Relaxed structures: ZrWTi2Si4

In ZrWTi2Si4, every W atom was replaced by Nb, Mo or Ta. Each began in the structure of ZrWTi2Si4, and the atoms and the lattice relaxed within its symmetry.

ZrWTi2Si4 (Pm), relaxed in r2SCAN (our DFT code):
{"group": "Pm", "cell": {"a": 5.034, "b": 3.71, "c": 6.52, "beta": 91.41}, "sites": [["Si", "1a", 0.1385, 0, 0.4711], ["Si", "1a", 0.3637, 0, 0.9436], ["Si", "1b", 0.6422, 0.5, 0.0368], ["Si", "1b", 0.8496, 0.5, 0.5498], ["Ti", "1a", 0.63, 0, 0.3245], ["Ti", "1a", 0.8693, 0, 0.8227], ["W", "1b", 0.375, 0.5, 0.6746], ["Zr", "1b", 0.1318, 0.5, 0.1768]]}

ZrWTi2Si4 (Pm), relaxed in PBEsol (our DFT code):
{"group": "Pm", "cell": {"a": 5.016, "b": 3.701, "c": 6.467, "beta": 91.35}, "sites": [["Si", "1a", 0.1398, 0, 0.47], ["Si", "1a", 0.3621, 0, 0.944], ["Si", "1b", 0.6439, 0.5, 0.0379], ["Si", "1b", 0.8483, 0.5, 0.5493], ["Ti", "1a", 0.6299, 0, 0.3248], ["Ti", "1a", 0.869, 0, 0.8229], ["W", "1b", 0.3741, 0.5, 0.6744], ["Zr", "1b", 0.1328, 0.5, 0.1767]]}

ZrWTi2Si4 (Pm), relaxed in optPBE-vdW (VASP):
{"group": "Pm", "cell": {"a": 5.075, "b": 3.732, "c": 6.586, "beta": 91.35}, "sites": [["Si", "1a", 0.1409, 0, 0.4696], ["Si", "1a", 0.3614, 0, 0.943], ["Si", "1b", 0.6435, 0.5, 0.0385], ["Si", "1b", 0.8479, 0.5, 0.5502], ["Ti", "1a", 0.63, 0, 0.3246], ["Ti", "1a", 0.8695, 0, 0.823], ["W", "1b", 0.3752, 0.5, 0.6744], ["Zr", "1b", 0.1316, 0.5, 0.1768]]}

ZrWTi2Si4 (Pm), relaxed in AM05 (VASP):
{"group": "Pm", "cell": {"a": 5.012, "b": 3.698, "c": 6.451, "beta": 91.35}, "sites": [["Si", "1a", 0.1391, 0, 0.4702], ["Si", "1a", 0.3626, 0, 0.9442], ["Si", "1b", 0.6438, 0.5, 0.0377], ["Si", "1b", 0.8487, 0.5, 0.5492], ["Ti", "1a", 0.6298, 0, 0.3249], ["Ti", "1a", 0.8691, 0, 0.823], ["W", "1b", 0.374, 0.5, 0.6743], ["Zr", "1b", 0.1329, 0.5, 0.1766]]}

ZrWTi2Si4 (Pm), relaxed in r2SCAN+SOC (our DFT code):
{"group": "Pm", "cell": {"a": 5.032, "b": 3.713, "c": 6.517, "beta": 91.4}, "sites": [["Si", "1a", 0.1386, 0, 0.4712], ["Si", "1a", 0.3636, 0, 0.9436], ["Si", "1b", 0.6423, 0.5, 0.0367], ["Si", "1b", 0.8496, 0.5, 0.5496], ["Ti", "1a", 0.63, 0, 0.3247], ["Ti", "1a", 0.8694, 0, 0.8225], ["W", "1b", 0.3747, 0.5, 0.6748], ["Zr", "1b", 0.1319, 0.5, 0.1769]]}

ZrNbTi2Si4 (Pm), relaxed in r2SCAN (our DFT code):
{"group": "Pm", "cell": {"a": 5.099, "b": 3.693, "c": 6.652, "beta": 90.73}, "sites": [["Nb", "1b", 0.3738, 0.5, 0.6755], ["Si", "1a", 0.1356, 0, 0.465], ["Si", "1a", 0.3647, 0, 0.9496], ["Si", "1b", 0.6441, 0.5, 0.0397], ["Si", "1b", 0.8523, 0.5, 0.5475], ["Ti", "1a", 0.6261, 0, 0.3251], ["Ti", "1a", 0.8734, 0, 0.822], ["Zr", "1b", 0.13, 0.5, 0.1757]]}

ZrNbTi2Si4 (Pm), relaxed in PBEsol (our DFT code):
{"group": "Pm", "cell": {"a": 5.075, "b": 3.677, "c": 6.6, "beta": 90.71}, "sites": [["Nb", "1b", 0.3732, 0.5, 0.6755], ["Si", "1a", 0.1375, 0, 0.4642], ["Si", "1a", 0.3629, 0, 0.9496], ["Si", "1b", 0.6455, 0.5, 0.0403], ["Si", "1b", 0.8509, 0.5, 0.5474], ["Ti", "1a", 0.6263, 0, 0.3249], ["Ti", "1a", 0.873, 0, 0.8224], ["Zr", "1b", 0.1308, 0.5, 0.1757]]}

ZrNbTi2Si4 (Pm), relaxed in optPBE-vdW (VASP):
{"group": "Pm", "cell": {"a": 5.134, "b": 3.71, "c": 6.715, "beta": 90.7}, "sites": [["Nb", "1b", 0.374, 0.5, 0.6755], ["Si", "1a", 0.1383, 0, 0.4637], ["Si", "1a", 0.3623, 0, 0.9486], ["Si", "1b", 0.6451, 0.5, 0.041], ["Si", "1b", 0.8509, 0.5, 0.5483], ["Ti", "1a", 0.626, 0, 0.3251], ["Ti", "1a", 0.8735, 0, 0.8224], ["Zr", "1b", 0.1298, 0.5, 0.1756]]}

ZrNbTi2Si4 (Pm), relaxed in AM05 (VASP):
{"group": "Pm", "cell": {"a": 5.071, "b": 3.674, "c": 6.583, "beta": 90.73}, "sites": [["Nb", "1b", 0.373, 0.5, 0.6755], ["Si", "1a", 0.1369, 0, 0.4646], ["Si", "1a", 0.3634, 0, 0.9497], ["Si", "1b", 0.6453, 0.5, 0.04], ["Si", "1b", 0.8512, 0.5, 0.5472], ["Ti", "1a", 0.6263, 0, 0.325], ["Ti", "1a", 0.8729, 0, 0.8223], ["Zr", "1b", 0.131, 0.5, 0.1758]]}

ZrNbTi2Si4 (Pm), relaxed in r2SCAN+SOC (our DFT code):
{"group": "Pm", "cell": {"a": 5.098, "b": 3.694, "c": 6.651, "beta": 90.73}, "sites": [["Nb", "1b", 0.3737, 0.5, 0.6754], ["Si", "1a", 0.1356, 0, 0.465], ["Si", "1a", 0.3648, 0, 0.9496], ["Si", "1b", 0.644, 0.5, 0.0397], ["Si", "1b", 0.8524, 0.5, 0.5475], ["Ti", "1a", 0.6261, 0, 0.3252], ["Ti", "1a", 0.8734, 0, 0.8221], ["Zr", "1b", 0.1301, 0.5, 0.1757]]}

ZrMoTi2Si4 (Pm), relaxed in r2SCAN (our DFT code):
{"group": "Pm", "cell": {"a": 5.052, "b": 3.695, "c": 6.544, "beta": 91.38}, "sites": [["Mo", "1b", 0.3748, 0.5, 0.6752], ["Si", "1a", 0.1395, 0, 0.472], ["Si", "1a", 0.3635, 0, 0.9427], ["Si", "1b", 0.6414, 0.5, 0.0365], ["Si", "1b", 0.8487, 0.5, 0.5503], ["Ti", "1a", 0.6316, 0, 0.3226], ["Ti", "1a", 0.8701, 0, 0.8241], ["Zr", "1b", 0.1304, 0.5, 0.1766]]}

ZrMoTi2Si4 (Pm), relaxed in PBEsol (our DFT code):
{"group": "Pm", "cell": {"a": 5.029, "b": 3.687, "c": 6.484, "beta": 91.33}, "sites": [["Mo", "1b", 0.3739, 0.5, 0.6751], ["Si", "1a", 0.1411, 0, 0.4713], ["Si", "1a", 0.3619, 0, 0.9426], ["Si", "1b", 0.6431, 0.5, 0.0373], ["Si", "1b", 0.8472, 0.5, 0.5499], ["Ti", "1a", 0.6315, 0, 0.323], ["Ti", "1a", 0.8697, 0, 0.8243], ["Zr", "1b", 0.1317, 0.5, 0.1765]]}

ZrMoTi2Si4 (Pm), relaxed in optPBE-vdW (VASP):
{"group": "Pm", "cell": {"a": 5.092, "b": 3.714, "c": 6.609, "beta": 91.31}, "sites": [["Mo", "1b", 0.3752, 0.5, 0.6751], ["Si", "1a", 0.1419, 0, 0.4705], ["Si", "1a", 0.3614, 0, 0.9421], ["Si", "1b", 0.6425, 0.5, 0.0382], ["Si", "1b", 0.8469, 0.5, 0.5505], ["Ti", "1a", 0.6314, 0, 0.3228], ["Ti", "1a", 0.8704, 0, 0.8243], ["Zr", "1b", 0.1302, 0.5, 0.1766]]}

ZrMoTi2Si4 (Pm), relaxed in AM05 (VASP):
{"group": "Pm", "cell": {"a": 5.027, "b": 3.683, "c": 6.47, "beta": 91.34}, "sites": [["Mo", "1b", 0.3738, 0.5, 0.675], ["Si", "1a", 0.1405, 0, 0.4714], ["Si", "1a", 0.3623, 0, 0.9429], ["Si", "1b", 0.643, 0.5, 0.0371], ["Si", "1b", 0.8476, 0.5, 0.5498], ["Ti", "1a", 0.6314, 0, 0.323], ["Ti", "1a", 0.8697, 0, 0.8243], ["Zr", "1b", 0.1317, 0.5, 0.1765]]}

ZrMoTi2Si4 (Pm), relaxed in r2SCAN+SOC (our DFT code):
{"group": "Pm", "cell": {"a": 5.051, "b": 3.696, "c": 6.542, "beta": 91.37}, "sites": [["Mo", "1b", 0.3748, 0.5, 0.6753], ["Si", "1a", 0.1394, 0, 0.472], ["Si", "1a", 0.3634, 0, 0.9427], ["Si", "1b", 0.6415, 0.5, 0.0364], ["Si", "1b", 0.8488, 0.5, 0.5502], ["Ti", "1a", 0.6315, 0, 0.3228], ["Ti", "1a", 0.8702, 0, 0.824], ["Zr", "1b", 0.1305, 0.5, 0.1766]]}

ZrTaTi2Si4 (Pm), relaxed in r2SCAN (our DFT code):
{"group": "Pm", "cell": {"a": 5.085, "b": 3.696, "c": 6.629, "beta": 90.79}, "sites": [["Si", "1a", 0.1355, 0, 0.4647], ["Si", "1a", 0.3645, 0, 0.9495], ["Si", "1b", 0.6446, 0.5, 0.0397], ["Si", "1b", 0.8525, 0.5, 0.5475], ["Ta", "1b", 0.3739, 0.5, 0.6749], ["Ti", "1a", 0.6248, 0, 0.3268], ["Ti", "1a", 0.873, 0, 0.821], ["Zr", "1b", 0.1311, 0.5, 0.1758]]}

ZrTaTi2Si4 (Pm), relaxed in PBEsol (our DFT code):
{"group": "Pm", "cell": {"a": 5.064, "b": 3.683, "c": 6.58, "beta": 90.76}, "sites": [["Si", "1a", 0.1371, 0, 0.4637], ["Si", "1a", 0.3629, 0, 0.9499], ["Si", "1b", 0.6461, 0.5, 0.0405], ["Si", "1b", 0.8512, 0.5, 0.5473], ["Ta", "1b", 0.3732, 0.5, 0.6749], ["Ti", "1a", 0.6251, 0, 0.3265], ["Ti", "1a", 0.8727, 0, 0.8214], ["Zr", "1b", 0.1317, 0.5, 0.1758]]}

ZrTaTi2Si4 (Pm), relaxed in optPBE-vdW (VASP):
{"group": "Pm", "cell": {"a": 5.124, "b": 3.717, "c": 6.696, "beta": 90.75}, "sites": [["Si", "1a", 0.1379, 0, 0.4632], ["Si", "1a", 0.3623, 0, 0.9488], ["Si", "1b", 0.6459, 0.5, 0.0412], ["Si", "1b", 0.8511, 0.5, 0.5482], ["Ta", "1b", 0.374, 0.5, 0.6748], ["Ti", "1a", 0.6249, 0, 0.3267], ["Ti", "1a", 0.8733, 0, 0.8214], ["Zr", "1b", 0.1309, 0.5, 0.1758]]}

ZrTaTi2Si4 (Pm), relaxed in AM05 (VASP):
{"group": "Pm", "cell": {"a": 5.061, "b": 3.681, "c": 6.564, "beta": 90.77}, "sites": [["Si", "1a", 0.1364, 0, 0.464], ["Si", "1a", 0.3635, 0, 0.9501], ["Si", "1b", 0.646, 0.5, 0.0403], ["Si", "1b", 0.8515, 0.5, 0.5471], ["Ta", "1b", 0.373, 0.5, 0.6749], ["Ti", "1a", 0.6251, 0, 0.3265], ["Ti", "1a", 0.8726, 0, 0.8214], ["Zr", "1b", 0.132, 0.5, 0.1758]]}

ZrTaTi2Si4 (Pm), relaxed in r2SCAN+SOC (our DFT code):
{"group": "Pm", "cell": {"a": 5.083, "b": 3.698, "c": 6.628, "beta": 90.79}, "sites": [["Si", "1a", 0.1356, 0, 0.4647], ["Si", "1a", 0.3646, 0, 0.9494], ["Si", "1b", 0.6445, 0.5, 0.0397], ["Si", "1b", 0.8525, 0.5, 0.5476], ["Ta", "1b", 0.3738, 0.5, 0.6748], ["Ti", "1a", 0.6249, 0, 0.3269], ["Ti", "1a", 0.873, 0, 0.8211], ["Zr", "1b", 0.1311, 0.5, 0.1758]]}
